Relaxed structures: Cs3Rb

Biaxial strain was applied to Cs3Rb in the (111) plane. Positive strain is tensile. The atoms and the rest of the lattice relaxed, so that the only stress is the imposed one.

Cs3Rb (Fm-3m), unstable to distortion according to a learned potential, relaxed in PBEsol (ABINIT):
{"group": "Fm-3m", "cell": {"a": 11.759}, "sites": [["Cs", "4a", 0, 0, 0], ["Cs", "8c", 0.25, 0.25, 0.25], ["Rb", "4b", 0, 0, 0.5]]}

Cs3Rb (Fm-3m), -2% biaxial strain in the (111) plane, relaxed in PBEsol (ABINIT):
{"group": "R-3m", "cell": {"a": 8.148, "c": 20.551}, "sites": [["Cs", "3a", 0, 0, 0], ["Cs", "6c", 0, 0, 0.2496], ["Rb", "3b", 0, 0, 0.5]]}

Cs3Rb (Fm-3m), -1% biaxial strain in the (111) plane, relaxed in PBEsol (ABINIT):
{"group": "R-3m", "cell": {"a": 8.231, "c": 20.447}, "sites": [["Cs", "3b", 0, 0, 0.5], ["Cs", "6c", 0, 0, 0.2502], ["Rb", "3a", 0, 0, 0]]}

Cs3Rb (Fm-3m), +1% biaxial strain in the (111) plane, relaxed in PBEsol (ABINIT):
{"group": "R-3m", "cell": {"a": 8.398, "c": 20.285}, "sites": [["Cs", "3a", 0, 0, 0], ["Cs", "6c", 0, 0, 0.2502], ["Rb", "3b", 0, 0, 0.5]]}

Cs3Rb (Fm-3m), +2% biaxial strain in the (111) plane, relaxed in PBEsol (ABINIT):
{"group": "R-3m", "cell": {"a": 8.481, "c": 20.222}, "sites": [["Cs", "3a", 0, 0, 0], ["Cs", "6c", 0, 0, 0.2504], ["Rb", "3b", 0, 0, 0.5]]}

Cs3Rb (Fm-3m), +2% biaxial strain in the (111) plane, other dimensions held, relaxed in PBEsol (ABINIT):
{"group": "R-3m", "cell": {"a": 8.481, "c": 20.366}, "sites": [["Cs", "3a", 0, 0, 0], ["Cs", "6c", 0, 0, 0.2502], ["Rb", "3b", 0, 0, 0.5]]}
